Relaxed structures: KYF4

A uniaxial stress strained KYF4 along [11-20]. Positive strain is tensile. Indices refer to the conventional cell of the ordered crystal (R-3m). The atoms and the rest of the lattice relaxed, so that the only stress is the imposed one.

KYF4 (R-3m), relaxed in PBEsol (VASP):
{"group": "R-3m", "cell": {"a": 3.961, "c": 20.749}, "sites": [["F", "6c", 0, 0, 0.103], ["F", "6c", 0, 0, 0.3557], ["K", "3b", 0, 0, 0.5], ["Y", "3a", 0, 0, 0]]}

KYF4 (R-3m), -1.2% uniaxial strain along [11-20], relaxed in PBEsol (VASP):
{"group": "C2/m", "cell": {"a": 6.893, "b": 3.914, "c": 7.304, "beta": 108.27}, "sites": [["F", "4i", 0.1052, 0, 0.3084], ["F", "4i", 0.1438, 0.5, 0.9317], ["K", "2d", 0, 0.5, 0.5], ["Y", "2a", 0, 0, 0]]}

KYF4 (R-3m), -2.4% uniaxial strain along [11-20], relaxed in PBEsol (VASP):
{"group": "C2/m", "cell": {"a": 6.928, "b": 3.866, "c": 7.323, "beta": 108.24}, "sites": [["F", "4i", 0.1075, 0, 0.3078], ["F", "4i", 0.1432, 0.5, 0.9303], ["K", "2d", 0, 0.5, 0.5], ["Y", "2a", 0, 0, 0]]}

KYF4 (R-3m), -3.6% uniaxial strain along [11-20], relaxed in PBEsol (VASP):
{"group": "C2/m", "cell": {"a": 6.967, "b": 3.819, "c": 7.34, "beta": 108.23}, "sites": [["F", "4i", 0.1099, 0, 0.3072], ["F", "4i", 0.1427, 0.5, 0.9288], ["K", "2d", 0, 0.5, 0.5], ["Y", "2a", 0, 0, 0]]}

KYF4 (R-3m), -3.6% uniaxial strain along [11-20], other dimensions held, relaxed in PBEsol (VASP):
{"group": "C2/m", "cell": {"a": 6.861, "b": 3.819, "c": 7.285, "beta": 108.3}, "sites": [["F", "4i", 0.1088, 0, 0.3091], ["F", "4i", 0.1421, 0.5, 0.9261], ["K", "2d", 0, 0.5, 0.5], ["Y", "2a", 0, 0, 0]]}
